Relaxed structures: MgCr2S4

In MgCr2S4 at 5 GPa, every S atom was replaced by O, Se or Te. Each began in the structure of MgCr2S4, and the atoms and the lattice relaxed at 5 GPa within its symmetry.

MgCr2S4 (Fd-3m), at 5 GPa, spin-polarized, relaxed in PBE (VASP):
{"group": "Fd-3m", "origin": 2, "cell": {"a": 10.015}, "sites": [["Cr", "16d", 0, 0, 0.5], ["Mg", "8a", 0.125, 0.125, 0.125], ["S", "32e", 0.0126, 0.0126, 0.7374]]}

MgCr2S4 (Fd-3m), at 5 GPa, spin-polarized, relaxed in r2SCAN+rVV10 (VASP):
{"group": "Fd-3m", "origin": 2, "cell": {"a": 9.978}, "sites": [["Cr", "16d", 0, 0, 0.5], ["Mg", "8a", 0.125, 0.125, 0.125], ["S", "32e", 0.0118, 0.0118, 0.7382]]}

MgCr2S4 (Fd-3m), at 5 GPa, spin-polarized, relaxed in AM05 (SIESTA):
{"group": "Fd-3m", "origin": 2, "cell": {"a": 9.942}, "sites": [["Cr", "16d", 0, 0, 0.5], ["Mg", "8a", 0.125, 0.125, 0.125], ["S", "32e", 0.0136, 0.0136, 0.7364]]}

MgCr2O4 (Fd-3m), at 5 GPa, spin-polarized, relaxed in PBE (VASP):
{"group": "Fd-3m", "origin": 2, "cell": {"a": 8.345}, "sites": [["Cr", "16d", 0, 0, 0.5], ["Mg", "8a", 0.125, 0.125, 0.125], ["O", "32e", 0.0112, 0.0112, 0.7388]]}

MgCr2O4 (Fd-3m), at 5 GPa, spin-polarized, relaxed in r2SCAN+rVV10 (VASP):
{"group": "Fd-3m", "origin": 2, "cell": {"a": 8.276}, "sites": [["Cr", "16d", 0, 0, 0.5], ["Mg", "8a", 0.125, 0.125, 0.125], ["O", "32e", 0.0106, 0.0106, 0.7394]]}

MgCr2Se4 (Fd-3m), at 5 GPa, spin-polarized, relaxed in PBE (VASP):
{"group": "Fd-3m", "origin": 2, "cell": {"a": 10.526}, "sites": [["Cr", "16d", 0, 0, 0.5], ["Mg", "8a", 0.125, 0.125, 0.125], ["Se", "32e", 0.0122, 0.0122, 0.7378]]}

MgCr2Se4 (Fd-3m), at 5 GPa, spin-polarized, relaxed in r2SCAN+rVV10 (VASP):
{"group": "Fd-3m", "origin": 2, "cell": {"a": 10.467}, "sites": [["Cr", "16d", 0, 0, 0.5], ["Mg", "8a", 0.125, 0.125, 0.125], ["Se", "32e", 0.0114, 0.0114, 0.7386]]}

MgCr2Te4 (Fd-3m), at 5 GPa, spin-polarized, relaxed in PBE (VASP):
{"group": "Fd-3m", "origin": 2, "cell": {"a": 11.321}, "sites": [["Cr", "16d", 0, 0, 0.5], ["Mg", "8a", 0.125, 0.125, 0.125], ["Te", "32e", 0.0124, 0.0124, 0.7376]]}

MgCr2Te4 (Fd-3m), at 5 GPa, spin-polarized, relaxed in r2SCAN+rVV10 (VASP):
{"group": "Fd-3m", "origin": 2, "cell": {"a": 11.284}, "sites": [["Cr", "16d", 0, 0, 0.5], ["Mg", "8a", 0.125, 0.125, 0.125], ["Te", "32e", 0.0116, 0.0116, 0.7384]]}

MgCr2Te4 (Fd-3m), at 5 GPa, spin-polarized, relaxed in AM05 (SIESTA):
{"group": "Fd-3m", "origin": 2, "cell": {"a": 11.264}, "sites": [["Cr", "16d", 0, 0, 0.5], ["Mg", "8a", 0.125, 0.125, 0.125], ["Te", "32e", 0.0129, 0.0129, 0.7371]]}
